Relaxed structures: HfSn2S3Se3

In HfSn2S3Se3, one S atom in 12 (site 2 of 3) was replaced by As, Sb or Te. All runs used one cell of 36 atoms, in which the atoms and the lattice relaxed.

HfSn2S3Se3 (P3m1), relaxed in r2SCAN+D3(BJ) (VASP):
{"group": "P3m1", "cell": {"a": 3.723, "c": 18.238}, "sites": [["Hf", "1a", 0, 0, 0.6727], ["S", "1b", "1/3", "2/3", 0.9118], ["S", "1c", "2/3", "1/3", 0.4196], ["S", "1c", "2/3", "1/3", 0.7473], ["Se", "1b", "1/3", "2/3", 0.2525], ["Se", "1b", "1/3", "2/3", 0.5858], ["Se", "1c", "2/3", "1/3", 0.0789], ["Sn", "1a", 0, 0, 0.3403], ["Sn", "1a", 0, 0, 0.9911]]}

HfSn2S3Se3 (P3m1), relaxed in rev-vdW-DF2 (VASP):
{"group": "P3m1", "cell": {"a": 3.742, "c": 18.071}, "sites": [["Hf", "1a", 0, 0, 0.3276], ["S", "1b", "1/3", "2/3", 0.0901], ["S", "1c", "2/3", "1/3", 0.2521], ["S", "1c", "2/3", "1/3", 0.5778], ["Se", "1b", "1/3", "2/3", 0.4163], ["Se", "1b", "1/3", "2/3", 0.7497], ["Se", "1c", "2/3", "1/3", 0.9184], ["Sn", "1a", 0, 0, 0.0086], ["Sn", "1a", 0, 0, 0.6594]]}

As substituting for S (site 2 of 3) in HfSn2S3Se3 (P3m1), 1 in 12, spin-polarized, relaxed in r2SCAN+D3(BJ) (VASP):
{"group": "P3m1", "cell": {"a": 7.443, "c": 18.365}, "sites": [["As", "1a", 0, 0, 0.9018], ["Hf", "1b", "1/3", "2/3", 0.671], ["Hf", "3d", 0.3336, 0.1668, 0.6709], ["S", "1c", "2/3", "1/3", 0.4198], ["S", "1c", "2/3", "1/3", 0.7453], ["S", "3d", 0.0011, 0.5006, 0.9138], ["S", "3d", 0.1666, 0.3333, 0.7451], ["S", "3d", 0.1668, 0.3336, 0.4196], ["Se", "1a", 0, 0, 0.2536], ["Se", "1a", 0, 0, 0.5847], ["Se", "1c", "2/3", "1/3", 0.0786], ["Se", "3d", 0.0002, 0.5001, 0.5847], ["Se", "3d", 0.1695, 0.339, 0.0829], ["Se", "3d", 0.5002, 0.0005, 0.2535], ["Sn", "1b", "1/3", "2/3", 0.3405], ["Sn", "1b", "1/3", "2/3", 0.9922], ["Sn", "3d", 0.3287, 0.1643, 0.9929], ["Sn", "3d", 0.3334, 0.1667, 0.3409]]}

As substituting for S (site 2 of 3) in HfSn2S3Se3 (P3m1), 1 in 12, spin-polarized, relaxed in rev-vdW-DF2 (VASP):
{"group": "P3m1", "cell": {"a": 7.476, "c": 18.213}, "sites": [["As", "1a", 0, 0, 0.9005], ["Hf", "1b", "1/3", "2/3", 0.6713], ["Hf", "3d", 0.3337, 0.1668, 0.6707], ["S", "1c", "2/3", "1/3", 0.4224], ["S", "1c", "2/3", "1/3", 0.746], ["S", "3d", 0.0008, 0.5004, 0.9115], ["S", "3d", 0.1664, 0.3328, 0.7461], ["S", "3d", 0.167, 0.3339, 0.422], ["Se", "1a", 0, 0, 0.2512], ["Se", "1a", 0, 0, 0.5828], ["Se", "1c", "2/3", "1/3", 0.0808], ["Se", "3d", 0.0007, 0.5003, 0.5829], ["Se", "3d", 0.1715, 0.343, 0.086], ["Se", "3d", 0.5005, 0.001, 0.2513], ["Sn", "1b", "1/3", "2/3", 0.3405], ["Sn", "1b", "1/3", "2/3", 0.9905], ["Sn", "3d", 0.3283, 0.1641, 0.993], ["Sn", "3d", 0.3335, 0.1668, 0.3412]]}

Sb substituting for S (site 2 of 3) in HfSn2S3Se3 (P3m1), 1 in 12, spin-polarized, relaxed in r2SCAN+D3(BJ) (VASP):
{"group": "P3m1", "cell": {"a": 7.461, "c": 18.553}, "sites": [["Hf", "1b", "1/3", "2/3", 0.6678], ["Hf", "3d", 0.3341, 0.167, 0.6673], ["S", "1c", "2/3", "1/3", 0.4191], ["S", "1c", "2/3", "1/3", 0.7412], ["S", "3d", 0.0012, 0.5006, 0.9181], ["S", "3d", 0.1667, 0.3333, 0.7409], ["S", "3d", 0.1668, 0.3337, 0.4189], ["Sb", "1a", 0, 0, 0.8938], ["Se", "1a", 0, 0, 0.2548], ["Se", "1a", 0, 0, 0.5825], ["Se", "1c", "2/3", "1/3", 0.0823], ["Se", "3d", 0.0004, 0.5002, 0.5823], ["Se", "3d", 0.17, 0.3399, 0.0857], ["Se", "3d", 0.5003, 0.0005, 0.2548], ["Sn", "1b", "1/3", "2/3", 0.3407], ["Sn", "1b", "1/3", "2/3", 0.9953], ["Sn", "3d", 0.3312, 0.1656, 0.9985], ["Sn", "3d", 0.3334, 0.1667, 0.341]]}

Sb substituting for S (site 2 of 3) in HfSn2S3Se3 (P3m1), 1 in 12, spin-polarized, relaxed in rev-vdW-DF2 (VASP):
{"group": "P3m1", "cell": {"a": 7.488, "c": 18.398}, "sites": [["Hf", "1b", "1/3", "2/3", 0.6686], ["Hf", "3d", 0.3343, 0.1672, 0.6672], ["S", "1c", "2/3", "1/3", 0.4218], ["S", "1c", "2/3", "1/3", 0.7422], ["S", "3d", 0.0008, 0.5004, 0.9148], ["S", "3d", 0.1662, 0.3324, 0.7422], ["S", "3d", 0.167, 0.334, 0.4214], ["Sb", "1a", 0, 0, 0.8921], ["Se", "1a", 0, 0, 0.2525], ["Se", "1a", 0, 0, 0.5806], ["Se", "1c", "2/3", "1/3", 0.0852], ["Se", "3d", 0.0014, 0.5007, 0.5808], ["Se", "3d", 0.173, 0.3461, 0.0882], ["Se", "3d", 0.5004, 0.0007, 0.2527], ["Sn", "1b", "1/3", "2/3", 0.3408], ["Sn", "1b", "1/3", "2/3", 0.9921], ["Sn", "3d", 0.3308, 0.1654, 0.9994], ["Sn", "3d", 0.3334, 0.1667, 0.3414]]}

Te substituting for S (site 2 of 3) in HfSn2S3Se3 (P3m1), 1 in 12, relaxed in r2SCAN+D3(BJ) (VASP):
{"group": "P3m1", "cell": {"a": 7.483, "c": 18.477}, "sites": [["Hf", "1b", "1/3", "2/3", 0.6675], ["Hf", "3d", 0.334, 0.167, 0.6677], ["S", "1c", "2/3", "1/3", 0.4186], ["S", "1c", "2/3", "1/3", 0.7415], ["S", "3d", 0.1667, 0.3333, 0.4186], ["S", "3d", 0.1671, 0.3342, 0.7409], ["S", "3d", 0.5004, 0.0008, 0.9194], ["Se", "1a", 0, 0, 0.2543], ["Se", "1a", 0, 0, 0.5827], ["Se", "1c", "2/3", "1/3", 0.0845], ["Se", "3d", 0, 0.5, 0.2543], ["Se", "3d", 0.1667, 0.3334, 0.0839], ["Se", "3d", 0.5001, 0.0003, 0.5824], ["Sn", "1b", "1/3", "2/3", 0.3406], ["Sn", "1b", "1/3", "2/3", 0.9971], ["Sn", "3d", 0.3333, 0.1667, 0.3405], ["Sn", "3d", 0.3369, 0.1684, 0.9976], ["Te", "1a", 0, 0, 0.8978]]}

Te substituting for S (site 2 of 3) in HfSn2S3Se3 (P3m1), 1 in 12, relaxed in rev-vdW-DF2 (VASP):
{"group": "P3m1", "cell": {"a": 7.518, "c": 18.305}, "sites": [["Hf", "1b", "1/3", "2/3", 0.6676], ["Hf", "3d", 0.3341, 0.1671, 0.6674], ["S", "1c", "2/3", "1/3", 0.4208], ["S", "1c", "2/3", "1/3", 0.7423], ["S", "3d", 0.1667, 0.3333, 0.4209], ["S", "3d", 0.1669, 0.3338, 0.7416], ["S", "3d", 0.5008, 0.0015, 0.9176], ["Se", "1a", 0, 0, 0.2518], ["Se", "1a", 0, 0, 0.5806], ["Se", "1c", "2/3", "1/3", 0.0874], ["Se", "3d", 0, 0.5, 0.2519], ["Se", "3d", 0.0001, 0.5, 0.5804], ["Se", "3d", 0.1672, 0.3343, 0.0868], ["Sn", "1b", "1/3", "2/3", 0.3406], ["Sn", "1b", "1/3", "2/3", 0.9969], ["Sn", "3d", 0.3333, 0.1667, 0.3406], ["Sn", "3d", 0.3366, 0.1683, 0.9982], ["Te", "1a", 0, 0, 0.8961]]}
